Relaxed structures: ScRhPtIn

The outermost plane of In on both faces of a (100) film of ScRhPtIn was replaced by Ga, Cd or Sn. The film has 20 atoms in its cell. They relaxed, at the in-plane lattice that an earlier step gave it.

A (100) film of ScRhPtIn, about 11 Å thick, relaxed in PBEsol:
20
Lattice="4.2672 0 0 0 7.2455 0 0 0 21.5342" pbc="T T F"
In 2.134 0.002 6.183
Sc 2.134 3.646 6.465
Rh 0 1.686 6.706
Pt 0 5.544 6.662
Sc 0 0.013 8.638
Pt 2.134 1.832 8.631
In 0 3.624 8.609
Rh 2.134 5.387 8.648
In 2.134 0.001 10.767
Rh 0 1.843 10.767
Sc 2.134 3.617 10.767
Pt 0 5.409 10.767
Sc 0 0.013 12.896
Pt 2.134 1.832 12.903
In 0 3.624 12.926
Rh 2.134 5.387 12.886
Rh 0 1.686 14.828
Pt 0 5.544 14.872
Sc 2.134 3.646 15.069
In 2.134 0.002 15.352

A (100) film of ScRhPtIn, about 11 Å thick, relaxed in r2SCAN:
20
Lattice="4.2672 0 0 0 7.2455 0 0 0 21.5342" pbc="T T F"
In 2.134 0.003 6.084
Sc 2.134 3.639 6.408
Rh 0 1.685 6.644
Pt 0 5.549 6.599
Sc 0 0.01 8.599
Pt 2.134 1.831 8.606
In 0 3.627 8.573
Rh 2.134 5.389 8.625
In 2.134 0.004 10.767
Rh 0 1.846 10.767
Sc 2.134 3.616 10.767
Pt 0 5.413 10.767
Sc 0 0.01 12.935
Pt 2.134 1.831 12.928
Rh 2.134 5.389 12.909
In 0 3.627 12.961
Rh 0 1.685 14.89
Pt 0 5.549 14.935
Sc 2.134 3.639 15.126
In 2.134 0.003 15.45

A (100) film of ScRhPtIn, about 11 Å thick, with Ga for the outermost In, relaxed in PBEsol:
20
Lattice="4.2672 0 0 0 7.2455 0 0 0 22.1696" pbc="T T F"
Sc 2.134 3.947 6.769
Ga 2.134 7.198 6.79
Rh 0 1.414 7.027
Pt 0 5.661 6.991
In 0 3.578 8.84
Pt 2.134 1.834 8.887
Sc 0 0.012 9.042
Rh 2.134 5.372 9.004
In 2.134 0.032 11.085
Rh 0 1.884 11.085
Sc 2.134 3.557 11.085
Pt 0 5.323 11.085
Sc 0 0.012 13.127
Rh 2.134 5.372 13.165
Pt 2.134 1.834 13.283
In 0 3.578 13.33
Rh 0 1.414 15.142
Pt 0 5.661 15.179
Sc 2.134 3.947 15.401
Ga 2.134 7.198 15.379

A (100) film of ScRhPtIn, about 11 Å thick, with Ga for the outermost In, relaxed in r2SCAN:
20
Lattice="4.2672 0 0 0 7.2455 0 0 0 22.1696" pbc="T T F"
Sc 2.134 3.935 6.711
Ga 2.134 7.199 6.713
Pt 0 5.656 6.927
Rh 0 1.419 6.966
In 0 3.582 8.812
Pt 2.134 1.834 8.864
Sc 0 0.011 8.997
Rh 2.134 5.376 8.975
In 2.134 0.03 11.085
Rh 0 1.88 11.085
Sc 2.134 3.561 11.085
Pt 0 5.336 11.085
Sc 0 0.011 13.172
Rh 2.134 5.376 13.195
Pt 2.134 1.834 13.306
In 0 3.582 13.358
Rh 0 1.419 15.204
Pt 0 5.656 15.242
Sc 2.134 3.935 15.459
Ga 2.134 7.199 15.457

A (100) film of ScRhPtIn, about 11 Å thick, with Cd for the outermost In, relaxed in PBEsol:
20
Lattice="4.2672 0 0 0 7.2455 0 0 0 22.1696" pbc="T T F"
Cd 2.134 0.008 6.498
Sc 2.134 3.609 6.813
Rh 0 1.773 7.034
Pt 0 5.472 6.992
Sc 0 0.017 8.9
Pt 2.134 1.819 8.955
In 0 3.624 8.977
Rh 2.134 5.409 8.95
Rh 0 1.8 11.085
Sc 2.134 3.628 11.085
Pt 0 5.452 11.085
In 2.134 7.244 11.085
Pt 2.134 1.819 13.215
In 0 3.624 13.192
Rh 2.134 5.409 13.22
Sc 0 0.017 13.27
Rh 0 1.773 15.135
Pt 0 5.472 15.178
Sc 2.134 3.609 15.356
Cd 2.134 0.008 15.672

A (100) film of ScRhPtIn, about 11 Å thick, with Cd for the outermost In, relaxed in r2SCAN:
20
Lattice="4.2672 0 0 0 7.2455 0 0 0 22.1696" pbc="T T F"
Cd 2.134 0.011 6.382
Sc 2.134 3.605 6.756
Pt 0 5.474 6.927
Rh 0 1.77 6.972
Sc 0 0.012 8.863
Pt 2.134 1.817 8.929
In 0 3.627 8.94
Rh 2.134 5.411 8.93
In 2.134 0.003 11.085
Rh 0 1.807 11.085
Sc 2.134 3.625 11.085
Pt 0 5.451 11.085
Pt 2.134 1.817 13.24
In 0 3.627 13.23
Rh 2.134 5.411 13.24
Sc 0 0.012 13.307
Rh 0 1.77 15.197
Pt 0 5.474 15.243
Sc 2.134 3.605 15.414
Cd 2.134 0.011 15.788

A (100) film of ScRhPtIn, about 11 Å thick, with Sn for the outermost In, relaxed in PBEsol:
20
Lattice="4.2672 0 0 0 7.2455 0 0 0 22.1696" pbc="T T F"
Sn 2.134 7.241 6.585
Sc 2.134 3.676 6.753
Rh 0 1.636 6.998
Pt 0 5.566 6.956
Pt 2.134 1.842 8.947
In 0 3.621 8.896
Rh 2.134 5.395 8.941
Sc 0 0.013 8.982
Rh 0 1.853 11.085
Sc 2.134 3.617 11.085
Pt 0 5.386 11.085
In 2.134 7.241 11.085
Sc 0 0.013 13.187
Pt 2.134 1.842 13.222
Rh 2.134 5.395 13.229
In 0 3.621 13.274
Rh 0 1.636 15.172
Pt 0 5.566 15.214
Sc 2.134 3.676 15.416
Sn 2.134 7.241 15.584

A (100) film of ScRhPtIn, about 11 Å thick, with Sn for the outermost In, relaxed in r2SCAN:
20
Lattice="4.2672 0 0 0 7.2455 0 0 0 22.1696" pbc="T T F"
Sn 2.134 7.237 6.503
Sc 2.134 3.671 6.69
Rh 0 1.635 6.937
Pt 0 5.565 6.895
Sc 0 0.012 8.943
Pt 2.134 1.843 8.921
In 0 3.624 8.862
Rh 2.134 5.401 8.915
Rh 0 1.852 11.085
Sc 2.134 3.615 11.085
Pt 0 5.39 11.085
In 2.134 7.244 11.085
Sc 0 0.012 13.227
Pt 2.134 1.843 13.248
In 0 3.624 13.307
Rh 2.134 5.401 13.255
Rh 0 1.635 15.233
Pt 0 5.565 15.274
Sc 2.134 3.671 15.479
Sn 2.134 7.237 15.667
